Relaxed structures: Al3Ag

In Al3Ag, a fraction x of the Ag atoms was replaced by Au. Every composition used one cell of 16 atoms with 4 of these sites, and the atoms and the lattice relaxed.

Al6AgAu (P4/mmm), relaxed in PBE (Quantum ESPRESSO):
{"group": "P4/mmm", "cell": {"a": 5.749, "c": 4.059}, "sites": [["Ag", "1a", 0, 0, 0], ["Al", "2f", 0, 0.5, 0], ["Al", "4k", 0.2499, 0.2499, 0.5], ["Au", "1c", 0.5, 0.5, 0]]}

Al3Au (Pm-3m), relaxed in PBE (Quantum ESPRESSO):
{"group": "Pm-3m", "cell": {"a": 4.051}, "sites": [["Al", "3c", 0, 0.5, 0.5], ["Au", "1a", 0, 0, 0]]}
